Relaxed structures from a DFT study of interstitial As in YOF (R-3m)

They can include metastable forms and reference structures, such as a clean host or a free molecule. Learned potentials proposed many of the starting structures, and made any amorphous part.

A periodic cell (AsF22O22Y22, charge +5), relaxed in HSE06:
67
Lattice="7.5924 -6.5752 0 -7.5924 -2.1917 6.2998 -1.8981 -7.6711 -6.2998" pbc="T T T"
F 0.031 -8.773 -5.648
Y 1.929 -9.948 -4.77
Y 3.809 -13.129 -4.569
Y -1.885 -9.871 -4.597
O 1.936 -14.204 -3.971
O 3.738 -10.926 -3.976
O -1.81 -7.615 -4.015
O 0.11 -10.904 -3.932
As 2.046 -7.735 -2.571
O -1.925 -9.904 -2.373
O 5.729 -9.802 -2.39
O -5.661 -9.812 -2.268
O 1.982 -9.388 -2.301
O 0.58 -6.94 -2.257
O -3.804 -6.566 -2.305
O -0.041 -13.131 -2.25
O 3.433 -6.863 -2.218
Y -2.097 -7.807 -1.891
Y 0.061 -4.085 -1.899
Y -3.803 -10.967 -1.754
Y -0.09 -10.943 -1.665
Y 3.886 -10.935 -1.74
Y -5.696 -7.641 -1.732
Y 5.679 -7.724 -1.643
F -1.436 -5.675 -1.269
F 1.884 -11.8 -0.872
F -5.689 -12.103 -0.722
F -1.872 -12.016 -0.701
F -3.754 -8.787 -0.728
F -7.596 -8.729 -0.703
F 0.002 -2.218 -0.677
F 1.786 -5.239 -0.568
F 4.069 -8.982 -0.532
F -0.25 -8.797 -0.478
Y 0.199 -6.679 -0.057
F -1.964 -7.336 0.501
F -1.984 -14.247 0.611
F -3.77 -10.97 0.639
F -5.632 -7.582 0.593
F -3.658 -4.751 0.571
F 1.961 -7.636 0.652
F 5.791 -7.593 0.747
F -0.175 -4.522 0.657
F 3.834 -4.396 0.691
F 0.01 -11.026 0.786
Y -7.661 -8.712 1.511
Y -3.65 -8.687 1.506
Y -1.95 -12.041 1.687
Y 3.843 -8.703 1.729
Y -5.619 -5.506 1.673
Y 0.075 -9.018 1.935
Y -2.002 -5.429 1.923
Y 2.081 -5.373 1.922
O -5.606 -9.832 2.025
O 0.034 -6.667 2.149
O 2.022 -9.899 2.264
O -1.958 -9.771 2.329
O -7.59 -6.663 2.267
O -1.919 -3.281 2.295
O -3.78 -6.721 2.418
O -5.634 -5.409 3.917
O 0.038 -8.83 4.071
O -1.9 -5.499 4.06
Y -3.851 -6.569 4.603
Y -0.02 -6.611 4.554
Y -5.587 -3.251 4.561
F -2.055 -7.762 5.459

A periodic cell (AsF22O22Y22, charge +4, net moment 1 μB), relaxed in HSE06:
67
Lattice="7.5924 -6.5752 0 -7.5924 -2.1917 6.2998 -1.8981 -7.6711 -6.2998" pbc="T T T"
F 0.033 -8.782 -5.653
Y 1.929 -9.907 -4.724
Y 3.794 -13.13 -4.593
Y -1.876 -9.877 -4.608
O -1.867 -7.638 -4.062
O 1.95 -14.215 -3.965
O 3.752 -10.935 -4.009
O 0.115 -10.894 -3.917
O -1.912 -9.874 -2.368
O 5.718 -9.849 -2.39
O 2.033 -9.475 -2.371
As 2.027 -7.717 -2.377
O -5.658 -9.838 -2.282
O 3.556 -6.835 -2.346
O 0.174 -6.68 -2.341
O -3.78 -6.543 -2.308
O -0.028 -13.13 -2.243
Y -2.048 -7.755 -1.914
Y 0.037 -4.185 -1.944
Y -3.79 -10.968 -1.778
Y 3.859 -10.919 -1.751
Y -0.061 -10.928 -1.679
Y -5.679 -7.659 -1.733
Y 5.676 -7.741 -1.666
F 1.893 -11.855 -0.837
F -1.599 -5.547 -0.842
F -5.679 -12.109 -0.736
F -1.895 -11.999 -0.711
F -3.748 -8.761 -0.731
F -7.585 -8.749 -0.707
F -0.003 -2.265 -0.702
F 4.02 -8.928 -0.571
F -0.102 -8.815 -0.572
F 1.875 -5.329 -0.634
Y 0.279 -6.716 -0.123
F -1.98 -14.245 0.592
F -5.641 -7.617 0.612
F -1.848 -7.55 0.57
F -3.715 -4.604 0.636
F 0.006 -10.994 0.741
F -3.823 -10.931 0.65
F 5.769 -7.621 0.714
F 0.047 -4.502 0.735
F 3.817 -4.38 0.687
F 1.98 -7.652 0.751
Y -7.667 -8.718 1.567
Y -3.693 -8.724 1.565
Y -1.952 -12.044 1.674
Y 3.838 -8.734 1.728
Y -5.632 -5.496 1.667
Y -1.972 -5.439 1.841
Y 0.042 -8.997 1.926
Y 2.08 -5.362 1.929
O 0.045 -6.658 2.143
O -5.701 -9.801 2.185
O -7.609 -6.605 2.207
O 1.985 -9.904 2.284
O -1.945 -9.826 2.318
O -1.889 -3.291 2.268
O -3.761 -6.685 2.354
O -5.653 -5.456 3.915
O -1.883 -5.501 4.005
O 0.023 -8.829 4.067
Y -0.011 -6.611 4.536
Y -3.822 -6.577 4.559
Y -5.607 -3.279 4.554
F -2.036 -7.749 5.472

A periodic cell (AsF22O22Y22, charge +3), relaxed in HSE06:
67
Lattice="7.5924 -6.5752 0 -7.5924 -2.1917 6.2998 -1.8981 -7.6711 -6.2998" pbc="T T T"
F 0.063 -8.786 -5.63
Y 1.948 -9.904 -4.68
Y 3.786 -13.146 -4.613
Y -1.863 -9.896 -4.618
O -1.912 -7.7 -4.102
O 1.94 -14.232 -3.967
O 3.8 -10.967 -4.043
O 1.855 -7.609 -3.98
O 0.13 -10.906 -3.91
O -1.904 -9.901 -2.374
O 5.704 -9.82 -2.412
O 2.151 -9.578 -2.386
O 3.687 -6.891 -2.379
O -0.029 -13.142 -2.251
O -5.655 -9.856 -2.29
O -3.798 -6.553 -2.318
O -0.249 -6.435 -2.315
As 2.147 -7.797 -2.227
Y -0.01 -4.176 -1.954
Y -2.075 -7.762 -1.935
Y -3.785 -10.98 -1.79
Y -0.032 -10.934 -1.692
Y 3.89 -10.946 -1.748
Y -5.69 -7.675 -1.723
Y 5.698 -7.724 -1.692
F 1.905 -11.92 -0.821
F -5.667 -12.116 -0.733
F -1.894 -12.003 -0.709
F -7.576 -8.76 -0.684
F -3.768 -8.782 -0.727
F 1.933 -5.363 -0.69
F 0.009 -2.231 -0.71
F 3.995 -8.909 -0.585
F -0.091 -8.827 -0.641
F -1.736 -5.35 -0.61
Y 0.308 -6.724 -0.264
F -1.831 -7.563 0.511
F -1.955 -14.258 0.596
F -5.64 -7.653 0.645
F 0.04 -10.962 0.696
F -3.843 -10.925 0.668
F 5.739 -7.646 0.684
F -3.787 -4.522 0.702
F 0.156 -4.469 0.695
F 3.809 -4.384 0.692
F 1.949 -7.669 0.794
Y -3.714 -8.75 1.599
Y -1.937 -12.035 1.652
Y 3.834 -8.758 1.722
Y -7.683 -8.717 1.682
Y -5.641 -5.49 1.677
Y -1.962 -5.451 1.792
Y 0.057 -8.951 1.891
Y 2.058 -5.384 1.909
O 0.029 -6.627 2.111
O -7.597 -6.543 2.177
O 1.965 -9.898 2.309
O -1.901 -9.827 2.262
O -3.75 -6.688 2.339
O -1.874 -3.303 2.255
O -5.651 -5.463 3.924
O 0.027 -8.799 4.047
O -1.875 -5.505 3.993
Y -3.811 -6.577 4.546
Y -0.006 -6.606 4.538
Y -5.612 -3.281 4.566
F -2.015 -7.731 5.493

A periodic cell (AsF22O22Y22, charge +2, net moment 1 μB), relaxed in HSE06:
67
Lattice="7.5924 -6.5752 0 -7.5924 -2.1917 6.2998 -1.8981 -7.6711 -6.2998" pbc="T T T"
F -0.088 -8.751 -5.655
F 1.948 -12.025 -5.552
Y 1.674 -9.86 -4.699
Y -1.972 -9.852 -4.574
Y 3.791 -13.164 -4.522
O -0.078 -10.95 -4.072
O 1.858 -7.718 -4.024
O -1.912 -7.641 -3.996
O 3.798 -10.813 -3.933
As 4.028 -9.207 -3.14
O 5.567 -9.782 -2.383
O 0.023 -13.133 -2.334
O 1.837 -9.956 -2.311
O -5.718 -9.869 -2.278
O -1.924 -9.847 -2.325
O -3.825 -6.576 -2.283
O 0.019 -6.56 -2.286
Y -3.82 -10.936 -1.767
Y -0.039 -10.949 -1.817
Y -5.729 -7.713 -1.734
Y -1.89 -7.686 -1.741
Y 1.882 -7.681 -1.721
Y 0.034 -4.407 -1.719
Y 3.648 -11.187 -1.414
F -1.833 -12.045 -0.77
F -0.079 -2.212 -0.756
F -5.75 -12.067 -0.693
F -0.006 -8.752 -0.714
F -7.599 -8.713 -0.656
F -3.796 -8.73 -0.693
F 1.918 -5.467 -0.698
F -1.922 -5.418 -0.727
F 1.849 -12.149 -0.618
F 3.776 -8.866 -0.523
F -3.757 -10.978 0.532
F 0.089 -10.93 0.61
F -1.926 -14.175 0.717
F -1.897 -7.624 0.67
F 1.888 -7.64 0.676
F 5.71 -7.595 0.68
F -0.024 -4.393 0.654
F -5.676 -7.697 0.751
F -3.818 -4.49 0.788
Y -1.627 -12.017 1.44
Y -7.595 -8.764 1.749
Y -3.773 -8.764 1.715
Y 0.047 -8.718 1.717
Y 1.901 -5.49 1.723
Y 3.777 -8.753 1.758
Y -5.654 -5.509 1.815
Y -1.875 -5.485 1.776
O 1.895 -9.87 2.3
O -1.775 -9.826 2.27
O -7.585 -6.55 2.31
O -3.774 -6.618 2.336
O 0.015 -6.554 2.296
O 3.81 -6.582 2.301
O -1.929 -3.272 2.267
O -3.754 -8.785 4.041
O 0.048 -8.701 4.018
O -5.698 -5.494 4.029
O -1.889 -5.456 4.009
Y 0.034 -6.53 4.531
Y -5.693 -3.283 4.538
Y -1.772 -9.665 4.646
Y -3.778 -6.577 4.564
F -1.866 -7.608 5.631

A periodic cell (AsF22O22Y22, charge +1), relaxed in HSE06:
67
Lattice="7.5924 -6.5752 0 -7.5924 -2.1917 6.2998 -1.8981 -7.6711 -6.2998" pbc="T T T"
F -0.077 -8.754 -5.642
Y 1.674 -9.886 -4.652
Y -1.976 -9.844 -4.581
Y 3.795 -13.141 -4.503
O -0.113 -10.976 -4.088
O 1.869 -7.738 -4.019
O -1.905 -7.636 -3.995
O 3.748 -10.858 -3.889
As 4.036 -9.182 -3.14
O 5.659 -9.744 -2.43
O 0.015 -13.147 -2.33
O 1.687 -9.967 -2.3
O -5.713 -9.87 -2.259
O -1.945 -9.841 -2.33
O -3.827 -6.579 -2.277
O 0.031 -6.572 -2.288
Y -0.094 -10.97 -1.8
Y -3.824 -10.945 -1.774
Y -5.717 -7.702 -1.721
Y -1.895 -7.665 -1.738
Y 1.904 -7.748 -1.734
Y 0.021 -4.408 -1.745
Y 3.614 -11.112 -1.467
F -1.863 -12.06 -0.755
F -1.934 -5.39 -0.772
F -5.765 -12.097 -0.684
F -3.785 -8.723 -0.698
F -0.034 -8.734 -0.677
F 1.925 -5.465 -0.703
F -0.053 -2.206 -0.741
F 1.843 -12.152 -0.624
F -7.588 -8.704 -0.634
F 3.789 -8.883 -0.441
F -3.776 -10.967 0.462
F 0.082 -10.935 0.614
F -1.907 -7.569 0.641
F -0.043 -4.409 0.634
F -1.937 -14.168 0.73
F -5.657 -7.714 0.749
F 1.908 -7.626 0.671
F 5.727 -7.576 0.677
F -3.82 -4.519 0.777
F 3.838 -4.372 0.752
Y -1.669 -11.97 1.491
Y -3.732 -8.82 1.718
Y 0.09 -8.696 1.709
Y 1.897 -5.492 1.718
Y -7.582 -8.763 1.753
Y 3.785 -8.749 1.773
Y -5.65 -5.526 1.799
Y -1.89 -5.493 1.758
O 1.917 -9.875 2.303
O -1.696 -9.703 2.257
O -7.572 -6.567 2.291
O -3.776 -6.641 2.342
O 3.81 -6.582 2.313
O 0.014 -6.544 2.299
O -1.931 -3.274 2.255
O -3.737 -8.81 4.043
O 0.093 -8.691 4.043
O -5.699 -5.498 4.016
O -1.899 -5.459 3.995
Y 0.031 -6.531 4.544
Y -5.679 -3.298 4.548
Y -1.742 -9.669 4.617
Y -3.787 -6.598 4.556
F -1.865 -7.603 5.616

A periodic cell (AsF22O22Y22, net moment 1 μB), relaxed in HSE06:
67
Lattice="7.5924 -6.5752 0 -7.5924 -2.1917 6.2998 -1.8981 -7.6711 -6.2998" pbc="T T T"
F -0.255 -8.714 -5.633
Y 1.967 -9.95 -4.629
Y -1.87 -9.864 -4.598
Y 3.811 -13.18 -4.536
O 0.058 -10.96 -4.075
O 3.811 -11.002 -3.981
O -1.899 -7.644 -3.985
O 0.041 -13.104 -2.372
O -1.794 -9.868 -2.382
O 1.943 -9.822 -2.361
O 0.061 -6.589 -2.361
O 5.711 -9.867 -2.326
O -3.788 -6.576 -2.275
O -5.644 -9.908 -2.191
Y -3.58 -10.991 -1.771
Y 3.824 -10.951 -1.765
Y 0.069 -10.935 -1.814
Y -1.835 -7.651 -1.778
Y 1.92 -7.683 -1.804
Y 5.699 -7.678 -1.774
Y 0.012 -4.418 -1.792
Y -5.714 -7.56 -1.727
F -0.215 -15.154 -0.755
F -1.761 -12.075 -0.782
F 1.907 -11.947 -0.778
F -0.026 -2.259 -0.759
F -3.459 -8.775 -0.71
F 0.03 -8.762 -0.721
F 3.821 -8.776 -0.672
F -1.858 -5.48 -0.727
F 1.918 -5.464 -0.739
As -5.637 -9.915 -0.216
F 1.918 -7.65 0.638
F -1.981 -14.222 0.701
F -3.517 -11.13 0.705
F 0.048 -10.936 0.698
F 5.733 -7.666 0.663
F -1.807 -7.61 0.714
F -5.555 -7.365 0.693
F -3.765 -4.398 0.682
F 0.02 -4.394 0.675
F 3.877 -4.575 0.763
Y -1.846 -12.077 1.747
Y 3.831 -8.766 1.72
Y -7.631 -8.74 1.674
Y -3.693 -8.712 1.714
Y 0.029 -8.749 1.718
Y -1.871 -5.463 1.73
Y 1.934 -5.491 1.71
Y -5.674 -5.437 1.703
O -5.659 -9.871 2.151
O -7.591 -6.607 2.246
O -1.853 -9.835 2.282
O 1.953 -9.808 2.297
O 3.815 -6.658 2.337
O -3.715 -6.564 2.314
O 0.018 -6.559 2.3
O -1.875 -3.269 2.289
O -5.76 -5.516 3.868
O -3.8 -8.815 3.951
O -0.006 -8.799 3.967
O -1.911 -5.438 4.027
Y -3.797 -6.627 4.524
Y -0.015 -6.566 4.518
Y -5.814 -3.409 4.522
F -1.894 -7.69 5.523
F -4.266 -4.864 5.73

A periodic cell (AsF22O22Y22, charge -1), relaxed in HSE06:
67
Lattice="7.5924 -6.5752 0 -7.5924 -2.1917 6.2998 -1.8981 -7.6711 -6.2998" pbc="T T T"
F 0.045 -8.838 -5.608
Y 3.819 -13.213 -4.559
Y 1.9 -9.968 -4.566
Y -1.804 -9.793 -4.525
O 1.918 -7.754 -4.08
O 3.805 -11.076 -3.99
O 0.035 -10.989 -3.959
O -1.86 -7.664 -4.007
O 1.984 -9.877 -2.363
O 0.072 -6.647 -2.362
O 0.06 -13.185 -2.299
O 5.67 -9.979 -2.2
O -1.83 -9.833 -2.227
O -3.753 -6.655 -2.239
Y 1.952 -7.677 -1.777
Y -3.771 -10.95 -1.713
Y 0.044 -10.967 -1.723
Y 3.794 -11.023 -1.709
Y -5.685 -7.736 -1.73
Y -1.802 -7.68 -1.723
Y 5.719 -7.719 -1.682
Y 0.001 -4.462 -1.7
F -5.692 -12.085 -0.754
F -7.682 -8.962 -0.779
F -1.803 -12.089 -0.682
F 0.239 -8.805 -0.743
F 3.758 -8.568 -0.737
F 1.934 -5.535 -0.708
F -0.006 -2.143 -0.675
F 1.914 -11.821 -0.643
F -1.551 -5.71 -0.574
F -4.102 -8.923 -0.534
F -1.848 -8.473 0.404
F -6.305 -7.452 0.423
F -3.179 -3.963 0.394
F 3.799 -4.397 0.643
F -1.873 -14.309 0.656
F -3.747 -11.202 0.672
F -0.088 -10.963 0.697
F 1.934 -7.656 0.734
F 5.732 -7.67 0.698
F 0.153 -4.261 0.698
As -3.681 -6.648 1.336
Y -7.557 -8.801 1.703
Y -0.027 -8.761 1.728
Y 3.82 -8.816 1.736
Y 1.984 -5.524 1.732
Y -1.905 -12.21 1.793
Y -3.67 -9.225 1.782
Y -5.962 -5.411 1.755
Y -1.619 -5.171 1.782
O 1.836 -9.829 2.235
O 0.062 -6.567 2.244
O 3.848 -6.597 2.292
O -1.824 -10.099 2.422
O -7.688 -6.641 2.384
O -1.754 -3.095 2.405
O -3.808 -5.219 2.536
O -3.747 -8.75 3.919
O -0.034 -8.781 3.955
O -5.816 -5.536 4.042
O -1.737 -5.455 4.048
O -3.818 -2.235 3.959
Y -3.755 -6.513 4.405
Y -5.703 -3.336 4.497
Y 0.05 -6.614 4.55
F -1.901 -7.684 5.6

A periodic cell (AsF22O22Y22, charge -2, net moment 1 μB), relaxed in HSE06:
67
Lattice="7.5924 -6.5752 0 -7.5924 -2.1917 6.2998 -1.8981 -7.6711 -6.2998" pbc="T T T"
F 0.035 -9.351 -5.714
Y 3.395 -12.881 -4.703
As -1.901 -7.5 -4.589
Y 1.805 -9.829 -4.47
O 1.898 -7.663 -3.989
O -0.056 -11.154 -3.846
O 3.613 -10.893 -3.8
O -1.917 -9.775 -2.39
O -5.621 -9.872 -2.334
O 3.727 -6.694 -2.307
O -3.83 -6.626 -2.27
O -0.056 -6.581 -2.298
O -0.05 -13.306 -2.217
O 5.646 -9.972 -2.25
O 1.757 -9.836 -2.24
Y -3.779 -11.006 -1.705
Y -0.026 -11.026 -1.662
Y 3.753 -10.986 -1.669
Y -5.703 -7.721 -1.737
Y -1.945 -7.689 -1.655
Y 1.835 -7.704 -1.697
Y -0.009 -4.389 -1.667
Y 5.684 -7.677 -1.619
F -5.543 -12.022 -0.717
F 1.875 -12.047 -0.704
F -3.776 -8.85 -0.652
F 3.633 -8.848 -0.687
F -0.018 -2.322 -0.722
F -1.893 -11.587 -0.609
F -0.089 -8.777 -0.618
F 1.858 -5.611 -0.639
F -1.939 -5.547 -0.607
F -7.203 -9.098 -0.482
F -0.75 -13.636 0.289
F -3.153 -13.44 0.307
F -1.981 -1.637 0.601
F -1.935 -7.743 0.721
F -5.472 -7.539 0.682
F -0.015 -4.557 0.727
F 3.506 -4.249 0.672
F 0.121 -10.951 0.789
F 1.838 -7.775 0.757
F -3.803 -4.441 0.758
F -3.846 -10.945 0.854
Y -1.931 -12.14 1.747
Y -7.233 -8.439 1.744
Y -0.013 -2.505 1.744
Y -3.722 -8.853 1.808
Y 3.826 -8.826 1.774
Y -1.907 -5.611 1.837
Y 0.031 -8.861 1.862
Y 1.778 -5.627 1.868
Y -5.609 -5.443 1.874
O 3.714 -6.61 2.266
O -1.852 -9.928 2.364
O 1.955 -9.902 2.393
O -3.752 -6.652 2.394
O -0.065 -6.711 2.385
O -1.904 -3.468 2.381
O -7.481 -6.424 2.49
O -1.846 -5.543 4.042
O 0.088 -8.849 4.12
O -5.597 -5.536 4.115
Y -3.689 -6.707 4.658
Y -5.611 -3.372 4.657
Y -0.145 -6.717 4.831
O -2.043 -7.901 5.666

A periodic cell (AsF22O22Y22, charge -3), relaxed in HSE06:
67
Lattice="7.5924 -6.5752 0 -7.5924 -2.1917 6.2998 -1.8981 -7.6711 -6.2998" pbc="T T T"
F 0.062 -9.439 -5.75
Y 3.448 -12.914 -4.693
As -1.876 -7.511 -4.604
Y 1.806 -9.842 -4.458
O 1.888 -7.677 -3.996
O -0.058 -11.153 -3.84
O 3.623 -10.893 -3.796
O -1.924 -9.819 -2.379
O -5.624 -9.878 -2.339
O 3.716 -6.696 -2.331
O -0.047 -13.306 -2.211
O 5.635 -9.971 -2.233
O 1.753 -9.845 -2.234
O -3.889 -6.599 -2.234
O 0.035 -6.526 -2.232
Y -1.929 -7.654 -1.824
Y -3.768 -11.002 -1.716
Y -0.047 -11.02 -1.66
Y 3.741 -10.992 -1.662
Y -5.707 -7.724 -1.724
Y 1.843 -7.699 -1.694
Y -0.005 -4.375 -1.656
Y 5.678 -7.664 -1.618
F -5.53 -12.037 -0.749
F 1.85 -12.033 -0.665
F -3.772 -8.842 -0.666
F 3.613 -8.849 -0.69
F -0.029 -2.307 -0.742
F -1.901 -11.604 -0.588
F -0.106 -8.769 -0.646
F -1.942 -5.562 -0.618
F 1.926 -5.592 -0.597
F -7.161 -9.106 -0.478
F -0.724 -13.622 0.291
F -3.143 -13.461 0.319
F -2.019 -1.666 0.575
F -5.482 -7.543 0.703
F -0.01 -4.546 0.719
F 3.55 -4.24 0.702
F -3.856 -10.949 0.846
F 0.106 -10.932 0.79
F -1.927 -7.75 0.768
F 1.829 -7.78 0.753
F -3.807 -4.44 0.757
Y -0.015 -2.468 1.734
Y -1.935 -12.153 1.765
Y -3.73 -8.848 1.791
Y 0.009 -8.848 1.847
Y 3.818 -8.831 1.778
Y -7.269 -8.454 1.784
Y -1.895 -5.617 1.834
Y 1.791 -5.616 1.872
Y -5.622 -5.443 1.873
O 3.72 -6.618 2.262
O -1.864 -9.938 2.366
O 1.943 -9.9 2.39
O -0.048 -6.703 2.377
O -3.755 -6.636 2.396
O -1.91 -3.468 2.37
O -7.497 -6.405 2.498
O -1.821 -5.544 4.04
O 0.078 -8.844 4.103
O -5.609 -5.527 4.113
Y -3.689 -6.696 4.658
Y -5.625 -3.364 4.663
Y -0.145 -6.742 4.873
O -2.093 -7.885 5.621

A periodic cell (AsF22O22Y22, charge +5), relaxed in DD-RSH-CAM:
67
Lattice="7.5924 -6.5752 0 -7.5924 -2.1917 6.2998 -1.8981 -7.6711 -6.2998" pbc="T T T"
F 0.031 -8.772 -5.652
Y 1.928 -9.946 -4.77
Y 3.808 -13.128 -4.562
Y -1.891 -9.862 -4.594
O 1.94 -14.199 -3.969
O 3.741 -10.927 -3.983
O -1.809 -7.61 -4.011
O 0.106 -10.903 -3.932
As 2.052 -7.732 -2.585
O -1.926 -9.904 -2.372
O 5.723 -9.805 -2.392
O -0.046 -13.134 -2.251
O -5.664 -9.81 -2.261
O 2.001 -9.37 -2.322
O -3.802 -6.559 -2.301
O 0.611 -6.954 -2.249
O 3.43 -6.878 -2.229
Y -2.099 -7.805 -1.888
Y 0.057 -4.085 -1.898
Y -3.805 -10.968 -1.756
Y -0.095 -10.95 -1.666
Y 3.871 -10.924 -1.746
Y -5.697 -7.638 -1.737
Y 5.678 -7.727 -1.644
F -1.407 -5.694 -1.287
F 1.878 -11.787 -0.881
F -5.693 -12.105 -0.721
F -1.87 -12.012 -0.698
F -3.751 -8.784 -0.726
F -7.596 -8.728 -0.703
F -0.01 -2.224 -0.671
F 1.78 -5.234 -0.557
F 4.093 -8.993 -0.517
F -0.256 -8.795 -0.467
Y 0.204 -6.685 -0.062
F -1.965 -7.327 0.493
F -1.983 -14.252 0.607
F -3.77 -10.973 0.636
F -5.63 -7.573 0.584
F -3.663 -4.764 0.565
F -0.188 -4.537 0.649
F 1.96 -7.63 0.689
F 3.834 -4.39 0.693
F 0.011 -11.027 0.792
F 5.791 -7.587 0.75
Y -7.663 -8.711 1.502
Y -3.65 -8.686 1.504
Y -1.949 -12.038 1.688
Y 3.844 -8.701 1.738
Y -5.619 -5.506 1.679
Y 0.079 -9.02 1.939
Y -2.004 -5.428 1.922
Y 2.082 -5.374 1.924
O -5.608 -9.824 2.03
O 0.025 -6.668 2.148
O 2.026 -9.904 2.267
O -1.958 -9.771 2.325
O -7.589 -6.666 2.267
O -1.919 -3.279 2.296
O -3.781 -6.722 2.42
O -5.635 -5.415 3.921
O 0.036 -8.829 4.074
O -1.899 -5.499 4.06
Y -3.849 -6.567 4.602
Y -0.022 -6.612 4.554
Y -5.592 -3.254 4.557
F -2.067 -7.768 5.451

A periodic cell (AsF22O22Y22, charge +4, net moment 1 μB), relaxed in DD-RSH-CAM:
67
Lattice="7.5924 -6.5752 0 -7.5924 -2.1917 6.2998 -1.8981 -7.6711 -6.2998" pbc="T T T"
F 0.032 -8.783 -5.656
Y 1.929 -9.901 -4.724
Y 3.797 -13.133 -4.589
Y -1.88 -9.872 -4.608
O -1.867 -7.635 -4.058
O 1.948 -14.206 -3.96
O 3.755 -10.938 -4.012
O 0.116 -10.893 -3.911
O -1.914 -9.874 -2.37
O 5.715 -9.849 -2.394
O 2.055 -9.446 -2.39
As 2.023 -7.71 -2.389
O 3.545 -6.86 -2.359
O 0.185 -6.687 -2.352
O -5.662 -9.837 -2.278
O -3.779 -6.537 -2.307
O -0.033 -13.134 -2.246
Y -2.05 -7.754 -1.91
Y 0.034 -4.184 -1.942
Y -3.791 -10.965 -1.777
Y 3.854 -10.91 -1.753
Y -0.071 -10.934 -1.674
Y -5.676 -7.657 -1.731
Y 5.674 -7.745 -1.665
F -1.571 -5.558 -0.862
F 1.888 -11.838 -0.849
F -5.682 -12.111 -0.735
F -1.895 -11.993 -0.707
F -3.745 -8.758 -0.731
F -7.584 -8.749 -0.706
F -0.011 -2.272 -0.7
F 4.046 -8.944 -0.555
F -0.112 -8.818 -0.56
F 1.869 -5.319 -0.626
Y 0.288 -6.722 -0.13
F -1.979 -14.25 0.589
F -5.637 -7.608 0.604
F -1.851 -7.537 0.56
F -3.713 -4.626 0.633
F 0.009 -10.995 0.746
F -3.825 -10.931 0.653
F 5.769 -7.618 0.717
F 0.042 -4.514 0.739
F 3.817 -4.374 0.696
F 1.978 -7.646 0.784
Y -7.668 -8.719 1.558
Y -3.695 -8.727 1.561
Y -1.95 -12.041 1.672
Y 3.843 -8.73 1.734
Y -5.631 -5.498 1.667
Y -1.968 -5.442 1.84
Y 0.047 -8.999 1.924
Y 2.07 -5.361 1.926
O 0.036 -6.665 2.143
O -5.709 -9.791 2.19
O -7.609 -6.608 2.209
O 1.991 -9.908 2.287
O -1.941 -9.823 2.314
O -1.889 -3.293 2.272
O -3.76 -6.689 2.36
O -5.652 -5.459 3.914
O -1.881 -5.499 4.005
O 0.024 -8.828 4.065
Y -0.013 -6.612 4.541
Y -3.822 -6.573 4.562
Y -5.61 -3.283 4.556
F -2.051 -7.757 5.463

A periodic cell (AsF22O22Y22, charge +3), relaxed in DD-RSH-CAM:
67
Lattice="7.5924 -6.5752 0 -7.5924 -2.1917 6.2998 -1.8981 -7.6711 -6.2998" pbc="T T T"
F 0.066 -8.792 -5.63
Y 1.953 -9.901 -4.681
Y 3.787 -13.15 -4.609
Y -1.865 -9.893 -4.617
O -1.912 -7.701 -4.1
O 1.935 -14.227 -3.965
O 3.805 -10.975 -4.048
O 1.844 -7.596 -3.976
O 0.14 -10.903 -3.894
O -1.907 -9.905 -2.374
O 5.705 -9.82 -2.415
O 2.209 -9.543 -2.407
O 3.687 -6.942 -2.395
O -0.041 -13.149 -2.252
O -5.66 -9.857 -2.287
As 2.158 -7.798 -2.254
O -3.801 -6.55 -2.315
O -0.286 -6.417 -2.317
Y -2.082 -7.761 -1.931
Y -0.014 -4.176 -1.949
Y -3.787 -10.979 -1.795
Y -0.051 -10.947 -1.682
Y 3.896 -10.94 -1.745
Y -5.692 -7.674 -1.723
Y 5.698 -7.731 -1.689
F 1.899 -11.899 -0.837
F -5.668 -12.116 -0.732
F -1.899 -11.999 -0.702
F -7.576 -8.761 -0.682
F -3.771 -8.782 -0.727
F 1.933 -5.352 -0.69
F 0.002 -2.233 -0.708
F 4.029 -8.931 -0.564
F -0.098 -8.833 -0.638
F -1.731 -5.332 -0.591
Y 0.32 -6.732 -0.281
F -1.831 -7.555 0.493
F -1.956 -14.265 0.593
F -5.634 -7.642 0.636
F 0.042 -10.963 0.698
F -3.846 -10.925 0.671
F 5.74 -7.641 0.688
F -3.794 -4.539 0.714
F 0.169 -4.472 0.705
F 3.808 -4.377 0.7
F 1.947 -7.666 0.814
Y -3.712 -8.754 1.59
Y -1.935 -12.035 1.653
Y 3.837 -8.758 1.724
Y -7.69 -8.715 1.678
Y -5.641 -5.492 1.68
Y -1.956 -5.454 1.781
Y 0.06 -8.949 1.888
Y 2.046 -5.382 1.909
O 0.023 -6.634 2.103
O -7.597 -6.546 2.178
O 1.966 -9.899 2.311
O -1.894 -9.825 2.253
O -3.746 -6.699 2.348
O -1.872 -3.304 2.256
O -5.648 -5.462 3.924
O 0.025 -8.797 4.045
O -1.871 -5.501 3.992
Y -3.808 -6.565 4.548
Y -0.012 -6.609 4.546
Y -5.618 -3.281 4.567
F -2.035 -7.739 5.484
